Relaxed structures: Pt2Si

In Pt2Si, one Pt atom in 32 was replaced by Li or Bi. All runs used one cell of 48 atoms, in which the atoms and the lattice relaxed.

Li substituting for Pt in Pt2Si (I4/mmm), 1 in 32, relaxed in r2SCAN:
{"group": "I-42m", "cell": {"a": 11.148, "c": 11.92}, "sites": [["Li", "2a", 0, 0, 0], ["Pt", "2b", 0, 0, 0.5], ["Pt", "4c", 0, 0.5, 0], ["Pt", "4d", 0, 0.5, 0.25], ["Pt", "4e", 0, 0, 0.2486], ["Pt", "8f", 0, 0.2436, 0], ["Pt", "8g", 0, 0.2506, 0.5], ["Pt", "8i", 0.2491, 0.2491, 0.751], ["Pt", "8i", 0.2492, 0.2492, 0.9996], ["Pt", "16j", 0.0004, 0.2503, 0.2513], ["Si", "8i", 0.1251, 0.1251, 0.6245], ["Si", "8i", 0.1273, 0.1273, 0.1283], ["Si", "16j", 0.1232, 0.374, 0.8758]]}

Li substituting for Pt in Pt2Si (I4/mmm), 1 in 32, relaxed in PBEsol:
{"group": "I-42m", "cell": {"a": 11.107, "c": 11.888}, "sites": [["Li", "2a", 0, 0, 0], ["Pt", "2b", 0, 0, 0.5], ["Pt", "4c", 0, 0.5, 0], ["Pt", "4d", 0, 0.5, 0.25], ["Pt", "4e", 0, 0, 0.2491], ["Pt", "8f", 0, 0.244, 0], ["Pt", "8g", 0, 0.2506, 0.5], ["Pt", "8i", 0.2492, 0.2492, 0.9996], ["Pt", "8i", 0.2492, 0.2492, 0.7509], ["Pt", "16j", 0.0003, 0.2503, 0.2514], ["Si", "8i", 0.1252, 0.1252, 0.6244], ["Si", "8i", 0.1268, 0.1268, 0.128], ["Si", "16j", 0.1233, 0.3739, 0.8758]]}

Li substituting for Pt in Pt2Si (I4/mmm), 1 in 32, relaxed in r2SCAN+SOC:
{"group": "I-42m", "cell": {"a": 11.148, "c": 11.889}, "sites": [["Li", "2a", 0, 0, 0], ["Pt", "2b", 0, 0, 0.5], ["Pt", "4c", 0, 0.5, 0], ["Pt", "4d", 0, 0.5, 0.25], ["Pt", "4e", 0, 0, 0.2491], ["Pt", "8f", 0, 0.244, 0], ["Pt", "8g", 0, 0.2507, 0.5], ["Pt", "8i", 0.2492, 0.2492, 0.9997], ["Pt", "8i", 0.2492, 0.2492, 0.7508], ["Pt", "16j", 0.0003, 0.2503, 0.2514], ["Si", "8i", 0.1252, 0.1252, 0.6244], ["Si", "8i", 0.1268, 0.1268, 0.128], ["Si", "16j", 0.1233, 0.3739, 0.8758]]}

Li substituting for Pt in Pt2Si (I4/mmm), 1 in 32, relaxed in HISS:
{"group": "I-42m", "cell": {"a": 11.067, "c": 11.873}, "sites": [["Li", "2a", 0, 0, 0], ["Pt", "2b", 0, 0, 0.5], ["Pt", "4c", 0, 0.5, 0], ["Pt", "4d", 0, 0.5, 0.25], ["Pt", "4e", 0, 0, 0.2499], ["Pt", "8f", 0, 0.2437, 0], ["Pt", "8g", 0, 0.2507, 0.5], ["Pt", "8i", 0.2489, 0.2489, 0.7511], ["Pt", "8i", 0.249, 0.249, 0.9998], ["Pt", "16j", 0.0005, 0.2502, 0.2515], ["Si", "8i", 0.1252, 0.1252, 0.6242], ["Si", "8i", 0.1274, 0.1274, 0.129], ["Si", "16j", 0.1233, 0.3738, 0.8757]]}

Li substituting for Pt in Pt2Si (I4/mmm), 1 in 32, relaxed in HSE06:
{"group": "I-42m", "cell": {"a": 11.105, "c": 11.924}, "sites": [["Li", "2a", 0, 0, 0], ["Pt", "2b", 0, 0, 0.5], ["Pt", "4c", 0, 0.5, 0], ["Pt", "4d", 0, 0.5, 0.25], ["Pt", "4e", 0, 0, 0.2496], ["Pt", "8f", 0, 0.2435, 0], ["Pt", "8g", 0, 0.2507, 0.5], ["Pt", "8i", 0.2489, 0.2489, 0.7511], ["Pt", "8i", 0.249, 0.249, 0.9997], ["Pt", "16j", 0.0005, 0.2503, 0.2516], ["Si", "8i", 0.1252, 0.1252, 0.6242], ["Si", "8i", 0.1273, 0.1273, 0.1289], ["Si", "16j", 0.1231, 0.3738, 0.8758]]}

Bi substituting for Pt in Pt2Si (I4/mmm), 1 in 32, relaxed in r2SCAN:
{"group": "I-42m", "cell": {"a": 11.202, "c": 12.071}, "sites": [["Bi", "2a", 0, 0, 0], ["Pt", "2b", 0, 0, 0.5], ["Pt", "4c", 0, 0.5, 0], ["Pt", "4d", 0, 0.5, 0.25], ["Pt", "4e", 0, 0, 0.2505], ["Pt", "8f", 0, 0.2527, 0], ["Pt", "8g", 0, 0.2502, 0.5], ["Pt", "8i", 0.243, 0.243, 0.7576], ["Pt", "8i", 0.2495, 0.2495, 0.501], ["Pt", "16j", 0.0035, 0.2508, 0.2523], ["Si", "8i", 0.1235, 0.1235, 0.6244], ["Si", "8i", 0.1394, 0.1394, 0.1374], ["Si", "16j", 0.1223, 0.3755, 0.8762]]}

Bi substituting for Pt in Pt2Si (I4/mmm), 1 in 32, relaxed in PBEsol:
{"group": "I-42m", "cell": {"a": 11.161, "c": 12.037}, "sites": [["Bi", "2a", 0, 0, 0], ["Pt", "2b", 0, 0, 0.5], ["Pt", "4c", 0, 0.5, 0], ["Pt", "4d", 0, 0.5, 0.25], ["Pt", "4e", 0, 0, 0.2503], ["Pt", "8f", 0, 0.2527, 0], ["Pt", "8g", 0, 0.2502, 0.5], ["Pt", "8i", 0.2431, 0.2431, 0.7577], ["Pt", "8i", 0.2494, 0.2494, 0.5006], ["Pt", "16j", 0.0033, 0.2508, 0.2523], ["Si", "8i", 0.1236, 0.1236, 0.6244], ["Si", "8i", 0.1393, 0.1393, 0.1369], ["Si", "16j", 0.1223, 0.3755, 0.8762]]}

Bi substituting for Pt in Pt2Si (I4/mmm), 1 in 32, relaxed in r2SCAN+SOC:
{"group": "I-42m", "cell": {"a": 11.197, "c": 12.053}, "sites": [["Bi", "2a", 0, 0, 0], ["Pt", "2b", 0, 0, 0.5], ["Pt", "4c", 0, 0.5, 0], ["Pt", "4d", 0, 0.5, 0.25], ["Pt", "4e", 0, 0, 0.2512], ["Pt", "8f", 0, 0.2527, 0], ["Pt", "8g", 0, 0.2503, 0.5], ["Pt", "8i", 0.2429, 0.2429, 0.7579], ["Pt", "8i", 0.2496, 0.2496, 0.5009], ["Pt", "16j", 0.0034, 0.2507, 0.2526], ["Si", "8i", 0.1237, 0.1237, 0.6241], ["Si", "8i", 0.1395, 0.1395, 0.1376], ["Si", "16j", 0.1222, 0.3754, 0.8762]]}

Bi substituting for Pt in Pt2Si (I4/mmm), 1 in 32, relaxed in HISS:
{"group": "I-42m", "cell": {"a": 11.097, "c": 12.084}, "sites": [["Bi", "2a", 0, 0, 0], ["Pt", "2b", 0, 0, 0.5], ["Pt", "4c", 0, 0.5, 0], ["Pt", "4d", 0, 0.5, 0.25], ["Pt", "4e", 0, 0, 0.2498], ["Pt", "8f", 0, 0.2523, 0], ["Pt", "8g", 0, 0.2504, 0.5], ["Pt", "8i", 0.2426, 0.2426, 0.7582], ["Pt", "8i", 0.2499, 0.2499, 0.5009], ["Pt", "16j", 0.0039, 0.2505, 0.2524], ["Si", "8i", 0.1233, 0.1233, 0.6241], ["Si", "8i", 0.1406, 0.1406, 0.1384], ["Si", "16j", 0.1221, 0.3758, 0.876]]}

Bi substituting for Pt in Pt2Si (I4/mmm), 1 in 32, relaxed in HSE06:
{"group": "I-42m", "cell": {"a": 11.138, "c": 12.13}, "sites": [["Bi", "2a", 0, 0, 0], ["Pt", "2b", 0, 0, 0.5], ["Pt", "4c", 0, 0.5, 0], ["Pt", "4d", 0, 0.5, 0.25], ["Pt", "4e", 0, 0, 0.2497], ["Pt", "8f", 0, 0.2526, 0], ["Pt", "8g", 0, 0.2503, 0.5], ["Pt", "8i", 0.2425, 0.2425, 0.7583], ["Pt", "8i", 0.2498, 0.2498, 0.5009], ["Pt", "16j", 0.0039, 0.2506, 0.2524], ["Si", "8i", 0.1233, 0.1233, 0.6242], ["Si", "8i", 0.1406, 0.1406, 0.1382], ["Si", "16j", 0.1221, 0.3758, 0.8761]]}
